Relaxed structures: PtMoTe4

Biaxial strain was applied to PtMoTe4 in the (0001) plane. Positive strain is tensile. The atoms and the rest of the lattice relaxed, so that the only stress is the imposed one.

PtMoTe4 (P-6m2), -2% biaxial strain in the (0001) plane, relaxed in rev-vdW-DF2 (VASP):
{"group": "P-6m2", "cell": {"a": 3.575, "c": 13.617}, "sites": [["Mo", "1b", 0, 0, 0.5], ["Pt", "1e", "2/3", "1/3", 0], ["Te", "2g", 0, 0, 0.1307], ["Te", "2i", "2/3", "1/3", 0.3678]]}

PtMoTe4 (P-6m2), -1% biaxial strain in the (0001) plane, relaxed in rev-vdW-DF2 (VASP):
{"group": "P-6m2", "cell": {"a": 3.612, "c": 13.431}, "sites": [["Mo", "1b", 0, 0, 0.5], ["Pt", "1e", "2/3", "1/3", 0], ["Te", "2g", 0, 0, 0.1299], ["Te", "2i", "2/3", "1/3", 0.3669]]}

PtMoTe4 (P-6m2), +1% biaxial strain in the (0001) plane, relaxed in rev-vdW-DF2 (VASP):
{"group": "P-6m2", "cell": {"a": 3.685, "c": 13.122}, "sites": [["Mo", "1b", 0, 0, 0.5], ["Pt", "1e", "2/3", "1/3", 0], ["Te", "2g", 0, 0, 0.1283], ["Te", "2i", "2/3", "1/3", 0.3657]]}

PtMoTe4 (P-6m2), +2% biaxial strain in the (0001) plane, relaxed in rev-vdW-DF2 (VASP):
{"group": "P-6m2", "cell": {"a": 3.721, "c": 13.01}, "sites": [["Mo", "1b", 0, 0, 0.5], ["Pt", "1e", "2/3", "1/3", 0], ["Te", "2g", 0, 0, 0.1276], ["Te", "2i", "2/3", "1/3", 0.3657]]}

PtMoTe4 (P-6m2), +2% biaxial strain in the (0001) plane, other dimensions held, relaxed in rev-vdW-DF2 (VASP):
{"group": "P-6m2", "cell": {"a": 3.721, "c": 13.269}, "sites": [["Mo", "1b", 0, 0, 0.5], ["Pt", "1e", "2/3", "1/3", 0], ["Te", "2g", 0, 0, 0.1254], ["Te", "2i", "2/3", "1/3", 0.3679]]}
